Monoclinic PdSnBiSb from first principles

PdSnBiSb was derived from NiSnSb2 (P3m1; itself made from GaSb by substitution) by making a 1 + 1 superlattice of Sb and Bi (11-20) planes (on the ordered crystal's own axes), then replacing Ni by Pd.

Method
The geometry is from PBEsol (VASP, 500 eV cutoff) under symmetry constraints. Single-point runs followed with the hybrid HSE06 (VASP). Values from the machine-learned potential MACE-MPA-0 follow a separate relaxation.

Computing times, on virtual CPUs of a shared Intel Xeon server
Method | k-points | One run
PBEsol (VASP) | 10×6×5 | not given
r2SCAN (VASP) | 10×6×5 | not given
HSE06 (VASP) | 8×6×4 | not given
MACE-MPA-0 | n/a | under 1 s on 1 CPU
PBEsol+DMFT (w2dynamics) | 8×6×4 | 19 min on 8 CPUs
One run is the wall time to compute the 8-atom cell from scratch, at fixed geometry with those k-points, plus any analysis of its bands, orbitals and charges, which differs between methods. HSE06 (VASP) takes its exact exchange from every second k-point along each axis. DMFT's k-points and times are for primitive cells, which can have fewer atoms, and one run covers its bands and all the iterations of its loop.

HSE06 tends to make a metal's bands too wide and its moments too large, so a GGA is often nearer to measurement. The density of states is a broadened average over interpolated bands, and can be 20% or more from the value at the Fermi level itself.

Structure
data_PdSnBiSb
_symmetry_space_group_name_H-M 'Pm'
_symmetry_Int_Tables_number 6
_cell_length_a 7.184
_cell_length_b 4.327
_cell_length_c 7.908
_cell_angle_alpha 90
_cell_angle_beta 91.13
_cell_angle_gamma 90
loop_
_atom_site_label
_atom_site_fract_x
_atom_site_fract_y
_atom_site_fract_z
Pd1 0.636 0 0.9854
Pd2 0.2079 0.5 0.0241
Sn1 0.0022 0 0.5417
Sn2 0.4931 0.5 0.4992
Bi1 0.0084 0 0.9218
Sb1 0.5091 0.5 0.8552
Bi2 0.6707 0 0.3256
Sb2 0.1392 0.5 0.3465

Stability
At 0 K, MACE-MPA-0 finds a vibration that is very soft or unstable. In PBEsol it is unstable against its elements.

Properties
Property | PBEsol | HSE06 | MACE-MPA-0
Formation energy (eV/atom) | 0.049 | n/a | −0.019
Volume per atom (Å³) | 30.72 | n/a | 32.53
Bulk modulus (GPa) | n/a | n/a | 48
Density of states at E_F (states/eV per atom) | 0.36 | 0.26 | n/a

It has no band gap in PBEsol. It has none in HSE06 either. Dynamical mean-field theory (PBEsol+DMFT in w2dynamics; U = 5.1 eV and J = 0.7 eV on Pd d; a static U of 2 eV on Sb p) describes the paramagnet at 600 K. Such results depend on U and J, and some true Mott insulators stay metals. The paramagnet is a Fermi liquid. It has a mass enhancement of 1.0 and no large unscreened d moment.